Relaxed structures: Ga2AlP3

Biaxial strain was applied to Ga2AlP3 in the (0001) plane. Positive strain is tensile. Indices refer to the conventional cell of the ordered crystal (P3m1). On the cubic axes of the simpler crystal in which Al and Ga aren't told apart, (0001) is of the type {111}. The atoms and the rest of the lattice relaxed, so that the only stress is the imposed one.

Ga2AlP3 (P3m1), -1.2% biaxial strain in the (0001) plane, relaxed in PBEsol:
{"group": "P3m1", "cell": {"a": 3.808, "c": 18.984}, "sites": [["Al", "1a", 0, 0, 0.5001], ["Al", "1c", "2/3", "1/3", 0.834], ["Ga", "1a", 0, 0, 0.0011], ["Ga", "1b", "1/3", "2/3", 0.167], ["Ga", "1b", "1/3", "2/3", 0.6672], ["Ga", "1c", "2/3", "1/3", 0.3331], ["P", "1a", 0, 0, 0.1249], ["P", "1a", 0, 0, 0.6246], ["P", "1b", "1/3", "2/3", 0.2909], ["P", "1b", "1/3", "2/3", 0.7913], ["P", "1c", "2/3", "1/3", 0.4573], ["P", "1c", "2/3", "1/3", 0.9586]]}

Ga2AlP3 (P3m1), +1.2% biaxial strain in the (0001) plane, relaxed in PBEsol:
{"group": "P3m1", "cell": {"a": 3.901, "c": 18.761}, "sites": [["Al", "1a", 0, 0, 0.4992], ["Al", "1c", "2/3", "1/3", 0.833], ["Ga", "1a", 0, 0, 0], ["Ga", "1b", "1/3", "2/3", 0.1661], ["Ga", "1b", "1/3", "2/3", 0.6664], ["Ga", "1c", "2/3", "1/3", 0.3325], ["P", "1a", 0, 0, 0.1256], ["P", "1a", 0, 0, 0.6254], ["P", "1b", "1/3", "2/3", 0.2918], ["P", "1b", "1/3", "2/3", 0.7923], ["P", "1c", "2/3", "1/3", 0.4585], ["P", "1c", "2/3", "1/3", 0.9592]]}

Ga2AlP3 (P3m1), +2.4% biaxial strain in the (0001) plane, relaxed in PBEsol:
{"group": "P3m1", "cell": {"a": 3.947, "c": 18.658}, "sites": [["Al", "1a", 0, 0, 0.4989], ["Al", "1c", "2/3", "1/3", 0.8326], ["Ga", "1a", 0, 0, 0.9995], ["Ga", "1b", "1/3", "2/3", 0.1657], ["Ga", "1b", "1/3", "2/3", 0.666], ["Ga", "1c", "2/3", "1/3", 0.3322], ["P", "1a", 0, 0, 0.1259], ["P", "1a", 0, 0, 0.6257], ["P", "1b", "1/3", "2/3", 0.2922], ["P", "1b", "1/3", "2/3", 0.7928], ["P", "1c", "2/3", "1/3", 0.4591], ["P", "1c", "2/3", "1/3", 0.9594]]}

Ga2AlP3 (P3m1), +2.4% biaxial strain in the (0001) plane, other dimensions held, relaxed in PBEsol:
{"group": "P3m1", "cell": {"a": 3.947, "c": 18.87}, "sites": [["Al", "1a", 0, 0, 0.4991], ["Al", "1c", "2/3", "1/3", 0.8329], ["Ga", "1a", 0, 0, 0.9999], ["Ga", "1b", "1/3", "2/3", 0.166], ["Ga", "1b", "1/3", "2/3", 0.6663], ["Ga", "1c", "2/3", "1/3", 0.3325], ["P", "1a", 0, 0, 0.1257], ["P", "1a", 0, 0, 0.6254], ["P", "1b", "1/3", "2/3", 0.2919], ["P", "1b", "1/3", "2/3", 0.7925], ["P", "1c", "2/3", "1/3", 0.4587], ["P", "1c", "2/3", "1/3", 0.9592]]}
